Relaxed structures: Pd3CuIn2

Films of Pd3CuIn2 with (110) faces were cut to different thicknesses. Each has the bulk's composition, and bare surfaces. The in-plane lattice was held at the bulk's, and all atoms relaxed.

The (110) surface of Pd3CuIn2 (P4/mmm), 4.6 Å film, relaxed in r2SCAN:
12
Lattice="8.9674 0 0 0 4.6276 0 0 0 15.3018" pbc="T T F"
In 1.613 0 6.279
In 7.355 0 6.279
Cu 4.484 0 6.56
Pd 0 2.314 6.651
Pd 3.033 2.314 6.664
Pd 5.934 2.314 6.664
Pd 3.033 0 8.638
Pd 5.934 0 8.638
Pd 0 0 8.651
Cu 4.484 2.314 8.742
In 1.613 2.314 9.023
In 7.355 2.314 9.023

The (110) surface of Pd3CuIn2 (P4/mmm), 4.6 Å film, relaxed in PBEsol:
12
Lattice="8.8914 0 0 0 4.6035 0 0 0 15.3018" pbc="T T F"
In 1.601 0 6.279
In 7.291 0 6.279
Cu 4.446 0 6.546
Pd 0 2.302 6.671
Pd 3.014 2.302 6.675
Pd 5.878 2.302 6.675
Pd 0 0 8.631
Pd 3.014 0 8.626
Pd 5.878 0 8.626
Cu 4.446 2.302 8.755
In 1.601 2.302 9.023
In 7.291 2.302 9.023

The (110) surface of Pd3CuIn2 (P4/mmm), 6.9 Å film, relaxed in r2SCAN:
18
Lattice="8.9674 0 0 0 4.6276 0 0 0 17.6035" pbc="T T F"
In 1.645 0 6.26
In 7.322 0 6.26
Cu 4.484 0 6.644
Pd 0 2.314 6.551
Pd 3.069 2.314 6.615
Pd 5.898 2.314 6.615
Pd 0 0 8.802
Pd 3.062 0 8.802
Pd 5.906 0 8.802
In 1.572 2.314 8.802
Cu 4.484 2.314 8.802
In 7.396 2.314 8.802
Cu 4.484 0 10.959
Pd 3.069 2.314 10.988
Pd 5.898 2.314 10.988
Pd 0 2.314 11.053
In 1.645 0 11.343
In 7.322 0 11.343

The (110) surface of Pd3CuIn2 (P4/mmm), 6.9 Å film, relaxed in PBEsol:
18
Lattice="8.8914 0 0 0 4.6035 0 0 0 17.6035" pbc="T T F"
In 1.63 0 6.278
In 7.261 0 6.278
Cu 4.446 0 6.648
Pd 0 2.302 6.567
Pd 3.048 2.302 6.626
Pd 5.844 2.302 6.626
Pd 0 0 8.802
Pd 3.038 0 8.802
Pd 5.853 0 8.802
In 1.56 2.302 8.802
Cu 4.446 2.302 8.802
In 7.331 2.302 8.802
Cu 4.446 0 10.955
Pd 0 2.302 11.037
Pd 3.048 2.302 10.978
Pd 5.844 2.302 10.978
In 1.63 0 11.325
In 7.261 0 11.325
